Relaxed structures: InSb3Te6

Sheets with different numbers of (100) layers were taken from layered InSb3Te6, stacked as in the bulk. Indices refer to the conventional cell of the ordered crystal (Cm). Each sheet stands free in vacuum, and its atoms and in-plane lattice relaxed.

InSb3Te6 (Cm), relaxed in PBE+D3(BJ) (VASP):
{"group": "Cm", "cell": {"a": 19.972, "b": 4.28, "c": 7.348, "beta": 97.65}, "sites": [["In", "2a", 0.0987, 0, 0.6979], ["Sb", "2a", 0.0998, 0.5, 0.1987], ["Sb", "2a", 0.4013, 0.5, 0.2999], ["Sb", "2a", 0.4024, 0, 0.8], ["Te", "2a", 0.0007, 0, 0.9974], ["Te", "2a", 0.0023, 0.5, 0.5078], ["Te", "2a", 0.1803, 0.5, 0.8926], ["Te", "2a", 0.1844, 0, 0.3964], ["Te", "2a", 0.3143, 0.5, 0.6041], ["Te", "2a", 0.3155, 0, 0.1051]]}

A sheet of InSb3Te6 (Cm), 1 layer, relaxed in PBE+D3(BJ) (VASP):
10
Lattice="7.2939 0 0 0 4.25 0 0 0 20.3272" pbc="T T F"
Te 4.884 0 6.487
Te 1.264 2.125 6.561
Sb 6.11 2.125 8.15
In 2.459 0 8.169
Te 0.033 0 10.146
Te 3.596 2.125 10.114
Sb 4.841 0 12.106
Sb 1.199 2.125 12.111
Te 2.414 0 13.847
Te 6.022 2.125 13.825

A sheet of InSb3Te6 (Cm), 2 layers, relaxed in PBE+D3(BJ) (VASP):
20
Lattice="7.3168 0 0 0 4.2623 0 0 0 30.2146" pbc="T T F"
Te 4.891 0 6.457
Te 1.259 2.131 6.534
In 2.461 0 8.138
Sb 6.121 2.131 8.113
Te 0.02 0 10.103
Te 3.601 2.131 10.077
Sb 4.856 0 12.069
Sb 1.197 2.131 12.052
Te 2.403 0 13.803
Te 6.051 2.131 13.784
Te 3.586 2.131 16.413
Te 7.262 0 16.489
Sb 4.811 0 18.086
In 1.15 2.131 18.11
Te 2.292 0 20.04
Te 6.027 2.131 20.072
Sb 7.207 0 22.024
Sb 3.537 2.131 22.038
Te 4.731 0 23.741
Te 1.098 2.131 23.762
